Relaxed structures from a DFT study of C on O's site in GeO2 (P42/mnm)

They can include metastable forms and reference structures, such as a clean host or a free molecule. Learned potentials proposed many of the starting structures, and made any amorphous part.

A periodic cell (CGe32O63, charge -2), relaxed in r2SCAN:
96
Lattice="0 8.8233 -5.7402 8.8233 0 -5.7402 -8.8233 0 -5.7402" pbc="T T T"
O 0.788 7.869 -15.734
Ge -0.005 4.436 -14.35
O -1.362 7.468 -14.331
O 3.068 7.487 -14.348
Ge -4.39 8.82 -14.349
Ge -0.003 8.822 -14.347
O 0.868 3.633 -12.953
O -0.878 5.279 -12.904
Ge -2.219 6.608 -12.911
Ge 2.21 6.619 -12.917
O -3.549 7.946 -12.901
O 0.848 7.949 -12.905
O 5.276 7.968 -12.912
O -1.35 3.06 -11.482
O 3.129 3.132 -11.481
Ge 0.019 4.389 -11.482
O -3.08 5.743 -11.481
O 1.356 5.768 -11.481
O -5.766 7.476 -11.481
O -1.354 7.472 -11.481
O 3.068 7.489 -11.482
Ge -0.006 8.818 -11.481
Ge 2.167 2.164 -10.096
O -0.878 5.277 -10.061
Ge -2.218 6.607 -10.051
O -3.548 7.945 -10.059
O 0.849 7.95 -10.057
O 5.275 7.968 -10.051
O -0.95 0.796 -9.994
Ge -2.19 2.195 -10.04
O -3.557 3.547 -10.045
O 0.865 3.628 -10.013
O 5.305 3.579 -10.038
O -5.278 5.269 -10.045
O 3.58 5.307 -10.039
Ge -6.63 6.635 -10.04
Ge 2.211 6.619 -10.046
Ge 6.631 6.633 -10.048
O 1.335 1.332 -8.564
O -3.069 1.366 -8.608
O 5.755 1.365 -8.614
O -5.774 3.052 -8.59
O -1.339 3.071 -8.607
O 3.05 3.053 -8.632
Ge -4.426 4.399 -8.607
Ge -0.004 4.434 -8.614
Ge 4.398 4.399 -8.615
O -7.457 5.755 -8.608
O -3.069 5.754 -8.605
O 1.366 5.754 -8.615
O 5.754 5.755 -8.617
O -1.359 7.465 -8.632
O 3.069 7.487 -8.615
Ge -4.388 8.819 -8.613
Ge -0.003 8.822 -8.615
O -5.193 0.869 -7.211
O -0.873 0.852 -7.165
O 3.563 0.863 -7.175
Ge -2.206 2.212 -7.177
Ge 2.201 2.201 -7.186
Ge 6.634 2.194 -7.182
O 5.266 3.546 -7.178
O -3.519 3.58 -7.184
O 0.861 3.562 -7.174
O -5.245 5.307 -7.184
O -0.855 5.278 -7.172
O 3.546 5.269 -7.178
Ge -2.192 6.632 -7.175
Ge 2.193 6.635 -7.183
O 0.792 7.872 -7.228
Ge -6.661 2.167 -7.126
Ge -4.437 0.022 -5.741
Ge 4.412 0.015 -5.741
Ge -8.769 0.056 -5.741
C -7.485 1.331 -5.741
O 1.346 1.345 -5.741
O -3.056 1.356 -5.741
O 5.75 1.361 -5.741
O -1.337 3.071 -5.74
O 3.059 3.062 -5.741
Ge -4.406 4.418 -5.741
Ge 0.014 4.414 -5.742
Ge 4.404 4.406 -5.742
O 1.361 5.75 -5.741
O -3.055 5.768 -5.741
O -1.337 7.489 -5.741
O -5.188 0.872 -4.268
O -0.874 0.851 -4.317
O 3.562 0.863 -4.309
Ge -2.205 2.212 -4.305
Ge 2.2 2.201 -4.296
O 0.86 3.563 -4.308
O -0.856 5.278 -4.311
O 1.333 1.334 -2.918
O -1.338 3.071 -2.874
O -0.952 0.793 -1.488

A periodic cell (CGe32O63), relaxed in r2SCAN:
96
Lattice="0 8.8233 -5.7402 8.8233 0 -5.7402 -8.8233 0 -5.7402" pbc="T T T"
O 0.84 7.931 -15.765
O -1.35 7.472 -14.348
O 0.85 3.562 -12.908
O -0.867 5.271 -12.917
Ge -2.204 6.62 -12.916
Ge 2.207 6.618 -12.918
O -3.55 7.96 -12.918
O 0.853 7.958 -12.912
O 5.27 7.963 -12.918
O -1.332 3.048 -11.481
Ge -4.41 4.413 -11.481
Ge -0.009 4.434 -11.482
O -3.066 5.761 -11.482
O 1.349 5.76 -11.482
O -5.774 7.489 -11.482
O -1.349 7.475 -11.481
O 3.064 7.478 -11.482
Ge -4.391 8.815 -11.482
Ge -0.003 8.821 -11.481
Ge 4.41 8.822 -11.482
O 0.85 3.564 -10.054
O 0.854 7.957 -10.051
O -0.896 0.838 -10.024
Ge -2.213 2.202 -10.043
Ge 2.228 2.232 -10.018
O -3.549 3.557 -10.049
O 5.287 3.567 -10.04
O -5.27 5.273 -10.049
O -0.867 5.272 -10.045
O 3.564 5.286 -10.04
Ge -6.622 6.61 -10.043
Ge -2.205 6.62 -10.048
Ge 2.207 6.618 -10.047
Ge 6.61 6.61 -10.037
O -3.552 7.96 -10.045
O 5.27 7.963 -10.046
Ge 0.004 0.005 -8.603
O 1.346 1.349 -8.575
O -3.081 1.355 -8.605
O 5.742 1.355 -8.619
O -5.751 3.071 -8.627
O -1.344 3.06 -8.614
O 3.073 3.072 -8.596
Ge -4.407 4.417 -8.613
Ge -0.005 4.412 -8.608
Ge 4.417 4.418 -8.611
O -7.472 5.745 -8.605
O 1.353 5.746 -8.618
O -3.067 5.76 -8.618
O 5.757 5.76 -8.605
O -5.763 7.478 -8.614
O -1.351 7.473 -8.615
O 3.061 7.478 -8.61
Ge -4.414 8.82 -8.609
Ge 4.411 8.818 -8.614
O -5.263 0.85 -7.17
O -0.869 0.853 -7.172
O 3.555 0.858 -7.175
Ge -6.593 2.229 -7.204
Ge -2.207 2.208 -7.177
Ge 2.201 2.202 -7.167
Ge 6.61 2.202 -7.18
O -3.537 3.566 -7.184
O 0.859 3.558 -7.175
O 5.274 3.557 -7.173
O -5.26 5.286 -7.184
O -0.864 5.27 -7.178
O 3.554 5.273 -7.173
Ge -2.214 6.611 -7.186
Ge 2.201 6.611 -7.18
O 0.838 7.93 -7.199
C -7.504 1.323 -5.742
O 1.342 1.345 -5.742
O 5.754 1.348 -5.742
O -3.067 1.352 -5.742
O -5.717 3.106 -5.741
O -1.345 3.064 -5.742
O 3.065 3.065 -5.742
Ge -4.404 4.421 -5.742
Ge -0.002 4.411 -5.742
O -3.065 5.761 -5.741
O 1.345 5.756 -5.741
O -1.367 7.457 -5.742
Ge -0.054 8.767 -5.741
O -5.266 0.849 -4.316
O -0.869 0.854 -4.312
O 3.556 0.858 -4.308
Ge -2.207 2.209 -4.307
Ge 2.201 2.202 -4.317
O 0.858 3.558 -4.308
O -0.864 5.269 -4.306
Ge 0.003 0.005 -2.88
O 1.348 1.349 -2.908
O -1.345 3.06 -2.869
Ge -0.006 4.412 -2.873
O -0.896 0.839 -1.459

A periodic cell (CGe32O63, charge -1, atomic moments summing to 0.6 μB), relaxed in r2SCAN:
96
Lattice="0 8.8233 -5.7402 8.8233 0 -5.7402 -8.8233 0 -5.7402" pbc="T T T"
O 0.812 7.896 -15.748
O 3.065 7.485 -14.35
Ge -0.003 4.422 -14.35
O -1.356 7.47 -14.338
Ge -4.402 8.822 -14.35
O 0.859 3.598 -12.929
O -0.872 5.276 -12.911
Ge -2.212 6.613 -12.913
Ge 2.21 6.62 -12.917
O -3.55 7.952 -12.911
O 0.851 7.953 -12.908
O 5.273 7.967 -12.916
O -1.334 3.049 -11.481
Ge 0.004 4.416 -11.481
O -3.072 5.751 -11.481
O 1.353 5.766 -11.481
O -5.777 7.492 -11.481
O -1.351 7.474 -11.481
O 3.067 7.485 -11.481
Ge -0.004 8.82 -11.481
Ge 2.195 2.197 -10.061
O -0.872 5.275 -10.052
O -3.55 7.952 -10.052
O 0.851 7.954 -10.054
O -0.927 0.815 -10.008
Ge -2.201 2.198 -10.041
O -3.552 3.552 -10.047
O 0.86 3.598 -10.034
O 5.296 3.574 -10.039
O -5.272 5.273 -10.047
O 3.573 5.298 -10.039
Ge -6.626 6.624 -10.041
Ge -2.211 6.613 -10.049
Ge 2.211 6.62 -10.046
Ge 6.622 6.623 -10.042
O 5.274 7.967 -10.046
Ge 0.001 0.002 -8.606
O 1.341 1.341 -8.571
O -3.075 1.361 -8.605
O 5.747 1.361 -8.617
O -5.764 3.062 -8.605
O -1.34 3.067 -8.611
O 3.059 3.062 -8.617
Ge -4.416 4.409 -8.609
Ge -0.002 4.422 -8.613
Ge 4.408 4.409 -8.613
O -7.462 5.748 -8.605
O 1.361 5.748 -8.617
O -3.067 5.757 -8.611
O 5.757 5.757 -8.611
O -1.355 7.47 -8.625
O 3.065 7.485 -8.612
Ge -4.402 8.822 -8.613
O -5.225 0.862 -7.188
O -0.87 0.853 -7.168
O 3.56 0.862 -7.175
Ge -6.628 2.196 -7.162
Ge -2.205 2.212 -7.177
Ge 2.201 2.202 -7.177
Ge 6.623 2.198 -7.182
O -3.527 3.574 -7.183
O 0.86 3.56 -7.175
O 5.271 3.552 -7.175
O -5.25 5.299 -7.183
O -0.857 5.276 -7.176
O 3.552 5.274 -7.176
Ge -2.201 6.623 -7.18
Ge 2.197 6.624 -7.182
O 0.812 7.897 -7.214
Ge -4.408 0.006 -5.741
Ge 4.413 0.007 -5.741
C -7.497 1.326 -5.741
O 1.345 1.345 -5.741
O -3.058 1.354 -5.741
O 5.751 1.357 -5.741
O -5.706 3.12 -5.741
O -1.341 3.069 -5.741
O 3.062 3.064 -5.741
Ge -4.404 4.421 -5.741
Ge 0.006 4.414 -5.741
Ge 4.408 4.41 -5.741
O -3.058 5.766 -5.741
O 1.356 5.752 -5.741
O -1.349 7.476 -5.741
O -5.225 0.862 -4.294
O -0.87 0.853 -4.314
O 3.56 0.862 -4.308
Ge -2.205 2.212 -4.305
Ge 2.2 2.202 -4.305
O 0.86 3.56 -4.307
O -0.857 5.276 -4.307
Ge 0.001 0.002 -2.877
O 1.341 1.341 -2.912
O -1.34 3.067 -2.872
O -0.927 0.815 -1.474
Ge 0.001 0.002 -0.001

A periodic cell (CGe78O155), relaxed in r2SCAN:
234
Lattice="0 13.235 2.8701 -13.235 0 2.8701 8.8233 4.4117 11.4803" pbc="T T T"
O -5.27 0.858 1.435
Ge -2.211 2.205 1.439
O -0.867 5.279 1.438
O -0.893 0.84 1.459
C -11.913 1.322 2.87
O -7.466 1.35 2.87
O -3.076 1.356 2.877
O 1.35 1.351 2.909
O -10.126 3.108 2.87
O -5.753 3.066 2.869
O -1.348 3.065 2.872
Ge -8.811 4.423 2.87
Ge -4.409 4.414 2.87
Ge -0.007 4.416 2.874
O -7.469 5.766 2.87
O -3.065 5.763 2.869
O 1.347 5.76 2.869
O -5.756 7.479 2.87
O -1.349 7.479 2.87
Ge -4.411 8.824 2.87
Ge 0 8.823 2.87
O -3.067 10.168 2.87
O -1.364 11.87 2.87
Ge -0.05 13.185 2.871
O -9.666 0.851 4.298
Ge -11.005 2.231 4.33
Ge -6.613 2.212 4.307
Ge -2.206 2.207 4.308
Ge 2.203 2.203 4.318
O -12.384 3.57 4.299
O -7.947 3.567 4.313
O -3.551 3.557 4.306
O 0.859 3.56 4.307
O -9.669 5.288 4.313
O -5.268 5.273 4.305
O -0.86 5.274 4.307
Ge -11.024 6.621 4.308
Ge -6.613 6.622 4.308
Ge -2.206 6.62 4.304
Ge 2.207 6.619 4.306
O -7.963 7.967 4.306
O -3.552 7.966 4.306
O 0.857 7.964 4.305
O -9.677 9.686 4.307
O -5.266 9.681 4.307
O -0.859 9.682 4.307
Ge -6.61 11.024 4.307
Ge -2.215 11.02 4.315
O 0.841 12.342 4.328
O -3.553 12.376 4.307
O -5.753 3.063 5.742
O -1.346 3.066 5.741
O 3.065 3.065 5.743
Ge -8.814 4.422 5.742
Ge -4.41 4.414 5.74
Ge 0.002 4.414 5.741
O -7.47 5.767 5.743
O -3.063 5.761 5.738
O 1.348 5.762 5.741
O -10.172 7.483 5.744
O -5.756 7.479 5.742
O -1.347 7.478 5.739
O 3.065 7.479 5.74
Ge -8.821 8.825 5.742
Ge -4.41 8.821 5.742
Ge 0.001 8.823 5.742
O -11.886 10.168 5.74
O -7.472 10.17 5.742
O -3.067 10.167 5.747
O 1.356 10.16 5.745
O -10.183 11.904 5.74
O -5.755 11.886 5.742
O -1.351 11.884 5.745
Ge -8.794 13.225 5.74
Ge -4.412 13.237 5.743
O -10.163 3.073 5.754
Ge 0.007 13.242 5.751
Ge -6.617 2.207 7.174
Ge -2.205 2.207 7.175
O -7.962 3.557 7.176
O -3.551 3.554 7.173
O 0.86 3.555 7.176
O 5.27 3.554 7.174
O -9.679 5.275 7.176
O -5.269 5.272 7.173
O -0.856 5.272 7.174
O 3.552 5.27 7.173
Ge -6.615 6.62 7.177
Ge -2.204 6.618 7.171
Ge 2.207 6.619 7.175
O -7.963 7.967 7.177
O -3.551 7.965 7.176
O 0.858 7.963 7.177
O -9.677 9.687 7.175
O -5.267 9.68 7.177
O -0.857 9.681 7.177
O 3.556 9.684 7.176
Ge -11.03 11.024 7.178
Ge -6.61 11.025 7.177
Ge -2.203 11.032 7.179
Ge 2.206 11.029 7.177
O -7.956 12.368 7.179
O -3.553 12.377 7.177
O 0.856 12.372 7.184
O -5.272 14.093 7.178
O -0.864 14.091 7.184
O -5.758 3.064 8.607
O -1.345 3.065 8.61
O 3.066 3.064 8.611
Ge -8.822 4.414 8.609
Ge -4.411 4.411 8.605
Ge 0.003 4.413 8.609
Ge 4.411 4.413 8.609
O -7.476 5.762 8.609
O -3.064 5.758 8.598
O 1.35 5.76 8.61
O 5.748 5.767 8.605
O -5.757 7.478 8.611
O -1.346 7.476 8.608
O 3.068 7.476 8.61
Ge -8.822 8.825 8.611
Ge -4.408 8.824 8.611
Ge 0.002 8.824 8.612
Ge 4.414 8.825 8.61
O -7.473 10.171 8.611
O -3.063 10.172 8.611
O 1.351 10.17 8.612
O -10.17 11.887 8.612
O -5.756 11.887 8.611
O -1.348 11.888 8.615
O 3.066 11.889 8.61
Ge -8.819 13.229 8.614
Ge -4.411 13.236 8.612
Ge -0.001 13.235 8.616
Ge 4.412 13.238 8.61
O -7.477 14.583 8.608
O -3.065 14.584 8.613
O 1.346 14.582 8.622
O -3.556 3.548 10.037
O 0.863 3.551 10.044
O -5.274 5.267 10.037
O -0.851 5.27 10.043
O 3.553 5.268 10.045
Ge -6.617 6.617 10.044
Ge -2.208 6.613 10.033
Ge 2.207 6.618 10.045
Ge 6.613 6.616 10.043
O -7.963 7.967 10.045
O -3.552 7.97 10.044
O 0.863 7.967 10.045
O 5.275 7.969 10.046
O -5.27 9.684 10.044
O -0.855 9.685 10.045
O 3.556 9.684 10.044
Ge -6.616 11.03 10.046
Ge -2.205 11.029 10.047
Ge 2.209 11.032 10.044
O -7.963 12.376 10.047
O -3.553 12.376 10.046
O 0.86 12.377 10.048
O 5.269 12.379 10.045
O -9.676 14.094 10.047
O -5.27 14.093 10.046
O -0.858 14.095 10.048
O 3.553 14.095 10.045
Ge 2.206 15.442 10.05
O -3.06 5.761 11.441
Ge -4.405 4.418 11.471
Ge 0.006 4.404 11.476
Ge 4.411 4.411 11.481
O 1.349 5.759 11.481
O 5.756 5.761 11.481
O -5.759 7.476 11.479
O -1.338 7.483 11.467
O 3.072 7.474 11.477
O 7.493 7.463 11.481
Ge -4.417 8.827 11.478
Ge 0.011 8.833 11.479
Ge 4.413 8.825 11.479
O -7.476 10.173 11.48
O -3.063 10.169 11.483
O 1.355 10.176 11.478
O 5.758 10.174 11.479
O -5.76 11.89 11.48
O -1.348 11.893 11.479
O 3.068 11.89 11.48
Ge -4.411 13.235 11.48
Ge 0.001 13.236 11.481
Ge 4.409 13.237 11.479
O -7.475 14.583 11.48
O -3.062 14.582 11.479
O 1.35 14.583 11.483
O 5.756 14.58 11.475
O -5.304 5.252 12.892
O -0.841 5.262 12.922
Ge -2.18 6.641 12.89
Ge 2.21 6.623 12.913
O -3.56 7.98 12.923
O 0.877 7.978 12.908
O 5.275 7.97 12.914
O -5.278 9.69 12.913
O -0.845 9.699 12.908
O 3.556 9.684 12.915
Ge -6.622 11.036 12.914
Ge -2.201 11.032 12.914
Ge 2.211 11.034 12.914
Ge 6.613 11.037 12.914
O -3.553 12.375 12.914
O 0.861 12.378 12.916
O 5.269 12.38 12.914
O -5.269 14.093 12.914
O -0.854 14.095 12.915
O 3.554 14.094 12.916
O 7.965 14.094 12.914
Ge -6.616 15.443 12.912
Ge -2.205 15.44 12.912
Ge 2.209 15.44 12.917
Ge 6.608 15.432 12.906
O 5.271 16.788 12.914
O -5.76 11.891 14.35
Ge -4.409 13.235 14.349
O -3.055 14.571 14.344
O -5.763 16.295 14.346
O -1.346 16.298 14.349
Ge -4.421 8.852 14.35
O -3.062 10.179 14.351
O -1.346 11.893 14.351
Ge 0.002 13.237 14.351
O 1.352 14.581 14.351
O 3.068 16.297 14.351
O -3.553 12.377 15.786
Ge -2.207 15.436 15.782
O -3.571 16.754 15.763
O 0.868 16.779 15.783

A periodic cell (CGe78O155, charge -1, atomic moments summing to 0.5 μB), relaxed in r2SCAN:
234
Lattice="0 13.235 2.8701 -13.235 0 2.8701 8.8233 4.4117 11.4803" pbc="T T T"
Ge -0.001 -0.001 0
O -5.269 0.857 1.434
Ge -2.2 2.194 1.441
O -0.872 5.284 1.434
O -0.925 0.816 1.478
C -11.908 1.326 2.87
O -7.459 1.348 2.87
O 1.34 1.341 2.919
O -3.086 1.362 2.883
O -10.119 3.117 2.87
O -5.751 3.066 2.87
O -1.35 3.068 2.876
Ge -8.821 4.414 2.87
Ge -4.408 4.412 2.869
Ge -0.007 4.425 2.872
O -7.472 5.763 2.87
O -3.067 5.765 2.872
O 1.345 5.775 2.876
O -5.757 7.478 2.87
O -1.349 7.483 2.872
Ge -4.408 8.827 2.87
Ge 0.003 8.828 2.871
O -3.063 10.172 2.87
O -1.351 11.884 2.87
O -9.628 0.858 4.321
Ge -11.04 2.196 4.294
Ge -6.616 2.211 4.307
Ge -2.205 2.206 4.308
Ge 2.201 2.202 4.307
O -12.378 3.607 4.322
O -7.942 3.569 4.315
O -3.55 3.56 4.308
O 0.858 3.563 4.309
O -9.667 5.294 4.315
O -5.269 5.274 4.304
O -0.862 5.278 4.31
Ge -11.024 6.621 4.307
Ge -6.619 6.62 4.307
Ge -2.206 6.622 4.306
Ge 2.206 6.623 4.306
O -7.965 7.968 4.306
O -3.553 7.966 4.306
O 0.856 7.966 4.309
O -9.678 9.69 4.305
O -5.268 9.681 4.305
O -0.858 9.681 4.309
Ge -6.613 11.028 4.305
Ge -2.201 11.034 4.31
O 0.815 12.309 4.348
O -3.553 12.378 4.308
O -10.177 3.059 5.737
O -5.751 3.065 5.743
O -1.347 3.067 5.743
O 3.063 3.064 5.74
Ge -8.83 4.407 5.737
Ge -4.412 4.415 5.739
Ge 0.002 4.413 5.74
O -7.476 5.762 5.743
O -3.065 5.763 5.74
O 1.347 5.763 5.741
O -10.172 7.488 5.744
O -5.758 7.479 5.74
O -1.348 7.479 5.743
O 3.065 7.479 5.741
Ge -8.825 8.831 5.741
Ge -4.41 8.825 5.741
Ge 0.002 8.825 5.745
O -11.881 10.16 5.741
O -7.467 10.165 5.74
O -3.067 10.168 5.741
O -10.187 11.9 5.74
O -5.75 11.883 5.741
Ge -8.815 13.237 5.739
Ge -4.411 13.239 5.743
Ge 0.002 13.237 5.749
O 1.361 10.149 5.754
O -1.357 11.878 5.758
Ge -6.616 2.207 7.175
Ge -2.205 2.207 7.175
O -7.966 3.553 7.174
O -3.552 3.555 7.172
O 0.86 3.555 7.177
O 5.266 3.552 7.169
O -9.685 5.272 7.174
O -5.272 5.273 7.172
O -0.856 5.272 7.174
O 3.549 5.268 7.17
Ge -6.621 6.619 7.173
Ge -2.205 6.618 7.175
Ge 2.207 6.618 7.175
O -7.967 7.969 7.176
O -3.553 7.966 7.175
O 0.857 7.96 7.18
O -9.68 9.69 7.176
O -5.268 9.681 7.177
O -0.859 9.678 7.181
O 3.557 9.683 7.179
Ge -11.042 11.035 7.181
Ge -6.614 11.029 7.175
Ge -2.208 11.027 7.179
Ge 2.205 11.029 7.179
O -7.953 12.363 7.174
O -3.556 12.377 7.179
O 0.851 12.365 7.191
O -5.272 14.093 7.179
O -0.869 14.087 7.19
O -5.761 3.063 8.606
O -1.344 3.065 8.607
O 3.067 3.064 8.608
Ge -8.825 4.412 8.606
Ge -4.412 4.412 8.605
Ge 0.002 4.414 8.611
Ge 4.414 4.414 8.606
O -7.481 5.762 8.606
O -3.065 5.758 8.599
O 1.352 5.759 8.609
O 5.738 5.773 8.596
O -5.761 7.478 8.606
O -1.347 7.475 8.61
O 3.068 7.477 8.609
Ge -8.824 8.829 8.61
Ge -4.411 8.822 8.612
Ge 0.001 8.821 8.615
Ge 4.418 8.823 8.611
O -7.472 10.17 8.611
O -3.066 10.171 8.611
O 1.351 10.165 8.615
O -10.169 11.884 8.616
O -5.756 11.887 8.612
O -1.348 11.886 8.615
O 3.066 11.886 8.614
Ge -8.813 13.229 8.611
Ge -4.412 13.237 8.612
Ge 0 13.234 8.615
Ge 4.41 13.236 8.609
O -7.462 14.58 8.615
O -3.067 14.586 8.614
O 1.346 14.582 8.621
O -3.56 3.542 10.03
O 0.866 3.549 10.041
O -5.282 5.264 10.03
O -0.848 5.27 10.041
O 3.555 5.267 10.041
Ge -6.617 6.617 10.042
Ge -2.21 6.613 10.043
Ge 2.212 6.617 10.044
Ge 6.623 6.605 10.04
O -7.963 7.968 10.041
O -3.554 7.972 10.042
O 0.861 7.962 10.046
O 5.279 7.967 10.044
O -5.273 9.686 10.042
O -0.858 9.681 10.046
O 3.558 9.68 10.045
Ge -6.616 11.031 10.045
Ge -2.204 11.031 10.046
Ge 2.208 11.026 10.047
O -7.961 12.374 10.049
O -3.552 12.379 10.044
O 0.861 12.375 10.049
O 5.269 12.378 10.044
O -9.674 14.093 10.048
O -5.268 14.094 10.047
O -0.857 14.095 10.049
O 3.554 14.094 10.046
Ge 2.206 15.441 10.045
O -3.07 5.751 11.431
Ge -4.41 4.413 11.472
Ge 0.013 4.405 11.478
Ge 4.416 4.414 11.479
O 1.364 5.756 11.475
O 5.749 5.766 11.48
O -5.762 7.479 11.474
O -1.352 7.47 11.482
O 3.077 7.475 11.476
O 7.488 7.46 11.48
Ge -4.417 8.834 11.479
Ge -0.004 8.817 11.483
Ge 4.419 8.822 11.48
O -7.477 10.174 11.479
O -3.066 10.184 11.475
O 1.351 10.171 11.478
O 5.753 10.179 11.48
O -5.76 11.891 11.479
O -1.347 11.896 11.478
O 3.068 11.889 11.481
Ge -4.41 13.234 11.479
Ge 0.003 13.234 11.481
Ge 4.414 13.237 11.48
O -7.476 14.581 11.479
O -3.061 14.58 11.477
O 1.351 14.582 11.481
O 5.756 14.579 11.48
O -5.337 5.227 12.872
O -0.804 5.269 12.898
Ge -2.215 6.607 12.925
Ge 2.21 6.622 12.913
O -3.554 8.018 12.899
O 0.883 7.979 12.905
O 5.279 7.969 12.915
O -5.284 9.694 12.917
O -0.843 9.704 12.905
O 3.557 9.683 12.915
Ge -6.618 11.033 12.916
Ge -2.201 11.03 12.914
Ge 2.209 11.028 12.914
Ge 6.617 11.034 12.915
O -3.554 12.374 12.912
O 0.862 12.378 12.916
O 5.27 12.378 12.916
O -5.27 14.091 12.912
O -0.852 14.097 12.912
O 3.555 14.093 12.915
O 7.966 14.094 12.913
Ge -6.62 15.438 12.912
Ge -2.205 15.442 12.913
Ge 2.211 15.44 12.915
Ge 6.623 15.445 12.912
O 5.27 16.788 12.911
O -5.764 11.897 14.35
Ge -4.408 13.236 14.348
O -3.049 14.561 14.337
O 1.353 14.58 14.348
O -5.769 16.29 14.333
O -1.343 16.297 14.345
O 3.071 16.297 14.348
Ge -4.41 8.831 14.351
O -3.063 10.187 14.351
O -1.346 11.896 14.35
Ge 0 13.239 14.351
O -3.597 16.72 15.743
O -3.554 12.377 15.786
Ge -2.218 15.446 15.78
O 0.872 16.774 15.786

A periodic cell (CGe32O63), relaxed in HSE06:
96
Lattice="0 8.8233 -5.7402 8.8233 0 -5.7402 -8.8233 0 -5.7402" pbc="T T T"
O 0.835 7.935 -15.764
O 3.056 7.473 -14.353
O -1.356 7.466 -14.348
O 0.845 3.565 -12.908
O -0.862 5.268 -12.917
Ge -2.205 6.62 -12.913
Ge 2.207 6.617 -12.917
O -3.555 7.964 -12.917
O 0.85 7.963 -12.912
O 5.265 7.967 -12.918
O -1.337 3.041 -11.482
Ge -0.009 4.434 -11.481
O -3.062 5.764 -11.481
O 1.354 5.765 -11.481
O -5.781 7.485 -11.483
O -1.352 7.471 -11.482
O 3.059 7.472 -11.481
Ge -4.391 8.816 -11.481
Ge -0.003 8.822 -11.482
Ge 4.41 8.822 -11.482
O -3.555 3.561 -10.05
O 0.845 3.567 -10.054
O -5.265 5.268 -10.05
Ge -2.205 6.62 -10.05
O 0.849 7.963 -10.052
O -0.891 0.834 -10.023
Ge -2.212 2.201 -10.042
Ge 2.232 2.235 -10.022
O 5.281 3.571 -10.038
O -0.863 5.268 -10.047
O 3.568 5.28 -10.039
Ge -6.622 6.612 -10.042
Ge 2.208 6.617 -10.045
Ge 6.608 6.609 -10.038
O -3.556 7.964 -10.047
O 5.266 7.967 -10.046
Ge 0.005 0.007 -8.603
O -3.076 1.358 -8.605
O 1.355 1.358 -8.574
O 5.746 1.358 -8.618
O -5.757 3.066 -8.625
O -1.35 3.057 -8.613
O 3.065 3.065 -8.599
Ge -4.405 4.419 -8.613
Ge -0.007 4.412 -8.61
Ge 4.418 4.419 -8.61
O -7.468 5.75 -8.605
O 1.355 5.749 -8.618
O -3.061 5.764 -8.619
O 5.762 5.764 -8.604
O -1.357 7.467 -8.616
O 3.057 7.474 -8.611
Ge -4.413 8.818 -8.611
Ge 4.411 8.818 -8.613
O -5.259 0.844 -7.169
O -0.863 0.85 -7.171
O 3.56 0.853 -7.176
Ge -6.589 2.233 -7.203
Ge -2.207 2.208 -7.178
Ge 2.199 2.2 -7.164
Ge 6.611 2.201 -7.182
O -3.542 3.571 -7.185
O 0.853 3.563 -7.176
O 5.269 3.56 -7.173
O -5.255 5.281 -7.185
O -0.859 5.266 -7.177
O 3.558 5.268 -7.174
Ge -2.215 6.61 -7.186
Ge 2.2 6.612 -7.183
O 0.834 7.934 -7.199
C -7.503 1.323 -5.742
O 1.347 1.349 -5.741
O -3.061 1.357 -5.741
O 5.76 1.352 -5.742
O -5.714 3.109 -5.742
O -1.351 3.059 -5.741
O 3.059 3.059 -5.741
Ge -4.403 4.421 -5.742
Ge -0.003 4.411 -5.741
Ge 4.412 4.413 -5.742
O -3.061 5.765 -5.742
O 1.35 5.762 -5.742
O -1.367 7.456 -5.741
Ge -0.056 8.768 -5.742
O -5.262 0.844 -4.315
O -0.863 0.85 -4.312
O 3.561 0.853 -4.308
Ge -2.207 2.209 -4.305
Ge 2.199 2.2 -4.317
O 0.853 3.563 -4.308
O -0.859 5.266 -4.305
Ge 0.005 0.006 -2.88
O 1.355 1.356 -2.909
O -1.349 3.057 -2.87
Ge -0.006 4.411 -2.873
O -0.891 0.835 -1.46
